Relaxed structures: VSi2

Superlattices of VSi2 and TaSi2 were built with (001) interfaces. Each has n planes of V and then n of Ta, and n was varied. Each stands free: its atoms and lattice relaxed, so the two kinds of layer share one in-plane lattice. The two pure crystals are given unstrained, in the same structure.

VSi2 (I4/mmm), relaxed in rMS-RPBEl (VASP):
{"group": "I4/mmm", "cell": {"a": 3.128, "c": 7.805}, "sites": [["Si", "4e", 0, 0, 0.3354], ["V", "2a", 0, 0, 0]]}

TaVSi4 (P4/mmm), 1 + 1 superlattice, relaxed in PBEsol (VASP):
{"group": "P4/mmm", "cell": {"a": 3.186, "c": 7.974}, "sites": [["Si", "2g", 0, 0, 0.3433], ["Si", "2h", 0.5, 0.5, 0.1792], ["Ta", "1a", 0, 0, 0], ["V", "1d", 0.5, 0.5, 0.5]]}

TaVSi4 (P4/mmm), 1 + 1 superlattice, relaxed in rMS-RPBEl (VASP):
{"group": "P4/mmm", "cell": {"a": 3.199, "c": 8.006}, "sites": [["Si", "2g", 0, 0, 0.3425], ["Si", "2h", 0.5, 0.5, 0.1783], ["Ta", "1a", 0, 0, 0], ["V", "1d", 0.5, 0.5, 0.5]]}

TaVSi4 (P4/nmm), 2 + 2 superlattice, relaxed in PBEsol (VASP):
{"group": "P4/nmm", "origin": 2, "cell": {"a": 3.187, "c": 15.943}, "sites": [["Si", "2c", 0.25, 0.25, 0.3014], ["Si", "2c", 0.25, 0.25, 0.4591], ["Si", "2c", 0.25, 0.25, 0.7808], ["Si", "2c", 0.25, 0.25, 0.9589], ["Ta", "2c", 0.25, 0.25, 0.1293], ["V", "2c", 0.25, 0.25, 0.6206]]}

TaVSi4 (P4/nmm), 2 + 2 superlattice, relaxed in rMS-RPBEl (VASP):
{"group": "P4/nmm", "origin": 2, "cell": {"a": 3.2, "c": 16.008}, "sites": [["Si", "2c", 0.25, 0.25, 0.3011], ["Si", "2c", 0.25, 0.25, 0.4592], ["Si", "2c", 0.25, 0.25, 0.7812], ["Si", "2c", 0.25, 0.25, 0.9588], ["Ta", "2c", 0.25, 0.25, 0.1292], ["V", "2c", 0.25, 0.25, 0.6202]]}

TaSi2 (I4/mmm), relaxed in r2SCAN (VASP):
{"group": "I4/mmm", "cell": {"a": 3.269, "c": 8.155}, "sites": [["Si", "4e", 0, 0, 0.3317], ["Ta", "2a", 0, 0, 0]]}

TaSi2 (I4/mmm), relaxed in rMS-RPBEl (VASP):
{"group": "I4/mmm", "cell": {"a": 3.265, "c": 8.185}, "sites": [["Si", "4e", 0, 0, 0.3317], ["Ta", "2a", 0, 0, 0]]}
